Relaxed structures: CdHg4Te5

In CdHg4Te5, every Te atom was replaced by S or Se. Each began in the structure of CdHg4Te5, and the atoms and the lattice relaxed within its symmetry.

CdHg4Te5 (Imm2), relaxed in r2SCAN:
{"group": "Imm2", "cell": {"a": 4.656, "b": 23.236, "c": 6.557}, "sites": [["Cd", "2b", 0, 0.5, 0.0002], ["Hg", "4d", 0, 0.1, 0.9997], ["Hg", "4d", 0, 0.3001, 0.0005], ["Te", "2a", 0, 0, 0.7483], ["Te", "4d", 0, 0.2001, 0.7504], ["Te", "4d", 0, 0.4002, 0.7501]]}

CdHg4Te5 (Imm2), relaxed in PBEsol:
{"group": "Imm2", "cell": {"a": 4.614, "b": 23.008, "c": 6.488}, "sites": [["Cd", "2b", 0, 0.5, 0], ["Hg", "4d", 0, 0.0999, 0.9998], ["Hg", "4d", 0, 0.3001, 0.0008], ["Te", "2a", 0, 0, 0.7479], ["Te", "4d", 0, 0.2001, 0.7505], ["Te", "4d", 0, 0.4002, 0.7499]]}

CdHg4S5 (Imm2), relaxed in PBEsol:
{"group": "Imm2", "cell": {"a": 4.151, "b": 20.735, "c": 5.861}, "sites": [["Cd", "2b", 0, 0.5, 0.0003], ["Hg", "4d", 0, 0.0995, 0.9997], ["Hg", "4d", 0, 0.3004, 0.0004], ["S", "2a", 0, 0, 0.7453], ["S", "4d", 0, 0.2, 0.7512], ["S", "4d", 0, 0.4007, 0.7508]]}

CdHg4Se5 (Imm2), relaxed in PBEsol:
{"group": "Imm2", "cell": {"a": 4.34, "b": 21.652, "c": 6.109}, "sites": [["Cd", "2b", 0, 0.5, 0.9999], ["Hg", "4d", 0, 0.0996, 0.0004], ["Hg", "4d", 0, 0.3004, 0.9992], ["Se", "2a", 0, 0, 0.2545], ["Se", "4d", 0, 0.2001, 0.2488], ["Se", "4d", 0, 0.4006, 0.2495]]}
